Relaxed structures: Lu2LaIn5Ga4

One point defect at a time was put into Lu2LaIn5Ga4: In vacancy (site 2 of 5); La-on-In antisite (site 5 of 5). The perfect cell has 24 atoms. Its lattice was held, and the atoms relaxed.

Lu2LaIn5Ga4 (Pmm2), relaxed in PBEsol (GPAW):
{"group": "Pmm2", "cell": {"a": 4.405, "b": 4.466, "c": 13.262}, "sites": [["Ga", "1b", 0, 0.5, 0.8361], ["Ga", "1c", 0.5, 0, 0.4985], ["Ga", "1c", 0.5, 0, 0.8371], ["Ga", "1d", 0.5, 0.5, 0.6772], ["In", "1b", 0, 0.5, 0.1631], ["In", "1b", 0, 0.5, 0.5006], ["In", "1c", 0.5, 0, 0.163], ["In", "1d", 0.5, 0.5, 0.3383], ["In", "1d", 0.5, 0.5, 0.9877], ["La", "1a", 0, 0, 0.673], ["Lu", "1a", 0, 0, 0.335], ["Lu", "1a", 0, 0, 0.9904]]}

A neutral In vacancy (site 2 of 5) in Lu2LaIn5Ga4 (Pmm2), 24-atom cell, relaxed in PBEsol (GPAW):
23
Lattice="-4.4048 4.4664 0 -4.4048 -4.4664 0 4.4048 0 13.2616" pbc="T T T"
In -4.378 -2.233 2.103
In -6.607 0.046 2.104
In -2.202 -0.046 2.104
In -4.431 2.233 2.103
In -2.202 -2.233 4.431
Lu -4.405 0 4.424
Lu 0 0 4.424
In -2.202 2.233 4.401
In -4.364 -2.233 6.617
In -0.04 -2.233 6.617
Ga -2.202 0.032 6.579
Ga -2.202 4.435 6.579
Ga -2.202 2.233 8.834
La -4.405 0 8.923
La 0 0 8.923
Ga -2.202 -2.233 9.514
Ga 0.237 -2.233 11.155
Ga 2.202 -0.237 11.162
Ga -2.202 0.237 11.162
Ga -0.237 2.233 11.155
In -2.202 -2.233 12.973
Lu -4.405 0 13.142
Lu 0 0 13.142

A neutral La-on-In antisite (site 5 of 5) in Lu2LaIn5Ga4 (Pmm2), 24-atom cell, relaxed in PBEsol (GPAW):
24
Lattice="-4.4048 4.4664 0 -4.4048 -4.4664 0 4.4048 0 13.2616" pbc="T T T"
In -4.334 -2.233 2.132
In -2.202 -0.052 2.137
In -6.607 0.052 2.137
In -4.475 2.233 2.132
In -2.202 2.233 4.323
Lu -4.405 0 4.468
Lu 0 0 4.468
La -2.202 -2.233 4.765
Ga -2.202 0.103 6.681
In -4.108 2.233 6.706
In -0.297 2.233 6.706
Ga -2.202 4.363 6.681
Ga -2.202 -2.233 8.678
La -4.405 0 8.935
La 0 0 8.935
Ga -2.202 2.233 9.132
Ga -0.108 -2.233 11.072
Ga -2.202 -0.083 11.079
Ga 2.202 0.083 11.079
Ga 0.108 2.233 11.072
In -2.202 2.233 12.965
Lu -4.405 0 13.075
Lu 0 0 13.075
In -2.202 -2.233 13.229
